Relaxed structures: SnS

Hydrostatic pressure was applied to SnS. The atoms and the lattice relaxed at each pressure.

SnS (Cmc21), relaxed in vdW-DF (SIESTA):
{"group": "Cmc2_1", "cell": {"a": 4.155, "b": 12.384, "c": 4.564}, "sites": [["S", "4a", 0, 0.3451, 0.5942], ["Sn", "4a", 0, 0.1307, 0.4931]]}

SnS (Cmc21), at 1 GPa, relaxed in r2SCAN+rVV10 (VASP):
{"group": "Cmc2_1", "cell": {"a": 3.979, "b": 11.331, "c": 4.242}, "sites": [["S", "4a", 0, 0.3469, 0.5899], ["Sn", "4a", 0, 0.1199, 0.4974]]}

SnS (Cmc21), at 1 GPa, relaxed in rev-vdW-DF2 (Quantum ESPRESSO):
{"group": "Cmc2_1", "cell": {"a": 4.032, "b": 11.341, "c": 4.174}, "sites": [["S", "4a", 0, 0.3516, 0.5757], ["Sn", "4a", 0, 0.1221, 0.5116]]}

SnS (Cmc21), at 1 GPa, relaxed in vdW-DF (SIESTA):
{"group": "Cmc2_1", "cell": {"a": 4.143, "b": 12.044, "c": 4.434}, "sites": [["S", "4a", 0, 0.3484, 0.5863], ["Sn", "4a", 0, 0.1275, 0.501]]}

SnS (Cmc21), at 2 GPa, relaxed in r2SCAN+rVV10 (VASP):
{"group": "Cmc2_1", "cell": {"a": 3.975, "b": 11.223, "c": 4.174}, "sites": [["S", "4a", 0, 0.3483, 0.5852], ["Sn", "4a", 0, 0.1192, 0.5021]]}

SnS (Cmc21), at 2 GPa, relaxed in rev-vdW-DF2 (Quantum ESPRESSO):
{"group": "Cmc2_1", "cell": {"a": 4.02, "b": 11.229, "c": 4.122}, "sites": [["S", "4a", 0, 0.3528, 0.5707], ["Sn", "4a", 0, 0.1213, 0.5166]]}

SnS (Cmc21), at 2 GPa, relaxed in vdW-DF (SIESTA):
{"group": "Cmc2_1", "cell": {"a": 4.126, "b": 11.822, "c": 4.353}, "sites": [["S", "4a", 0, 0.3508, 0.5801], ["Sn", "4a", 0, 0.1257, 0.5072]]}

SnS (Cmc21), at 4 GPa, relaxed in r2SCAN+rVV10 (VASP):
{"group": "Cmc2_1", "cell": {"a": 3.961, "b": 11.057, "c": 4.076}, "sites": [["S", "4a", 0, 0.3504, 0.5774], ["Sn", "4a", 0, 0.1182, 0.5099]]}

SnS (Cmc21), at 4 GPa, relaxed in rev-vdW-DF2 (Quantum ESPRESSO):
{"group": "Cmc2_1", "cell": {"a": 3.995, "b": 11.055, "c": 4.044}, "sites": [["S", "4a", 0, 0.3547, 0.5607], ["Sn", "4a", 0, 0.1202, 0.5266]]}

SnS (Cmc21), at 4 GPa, relaxed in vdW-DF (SIESTA):
{"group": "Cmc2_1", "cell": {"a": 4.099, "b": 11.541, "c": 4.226}, "sites": [["S", "4a", 0, 0.3534, 0.569], ["Sn", "4a", 0, 0.1231, 0.5182]]}
